Crystal record: SrPt2CuGa (I-4m2)

The starting structure is a calculated one from the Alexandria database (agm005006328).

Our DFT code relaxed the cell in r2SCAN, with our DFT code's soft PAW datasets, plane waves to 500 eV, Gaussian smearing of 0.1 eV. That geometry also served for the hybrid HSE06 (our DFT code). A copy was also relaxed with PBEsol (Quantum ESPRESSO) and PBEsol+SOC (our DFT code).

Computing times, on virtual CPUs of a shared Intel Xeon server
Method | k-points | One run
r2SCAN (our DFT code) | 9×9×9 | 2.1 min on 1 CPU
r2SCAN (VASP) | 9×9×9 | not given
PBEsol (Quantum ESPRESSO) | 9×9×9 | not given
PBEsol+SOC (our DFT code) | 9×9×9 | 3 min on 1 CPU
r2SCAN+SOC (our DFT code) | 9×9×9 | 3.5 min on 2 CPUs
MS-PBEl (VASP) | 9×9×9 | not given
HSE06 (our DFT code) | 9×9×9 | 4.3 min on 8 CPUs
HISS (our DFT code) | 9×9×9 | 3.9 min on 8 CPUs
One run is the wall time to compute the 5-atom cell from scratch, at fixed geometry with those k-points, plus any analysis of its bands, orbitals and charges, which differs between methods.

HSE06 tends to make a metal's bands too wide and its moments too large, so a GGA is often nearer to measurement. The density of states is a broadened average over interpolated bands, and can be 20% or more from the value at the Fermi level itself.

The crystal is tetragonal, I-4m2 (No. 119), with a = 4.213 Å, c = 10.913 Å. Its sites are Cu 2c (0, 1/2, 1/4); Ga 2d (1/2, 0, 1/4); Sr 2a (0, 0, 0); Pt 4e (0, 0, 0.3795).

Property | r2SCAN | HSE06 | PBEsol | PBEsol+SOC
Formation energy (eV/atom) | −0.679 | n/a | −0.569 | −0.541
Volume per atom (Å³) | 19.37 | n/a | 18.92 | 18.93
Density of states at E_F (states/eV per atom) | 0.40 | 0.33 | 0.43 | 0.44

It has no band gap in r2SCAN. It has none in HSE06 or HISS either.

At 0 K, the machine-learned potential SevenNet-0 finds a vibration that is very soft or unstable.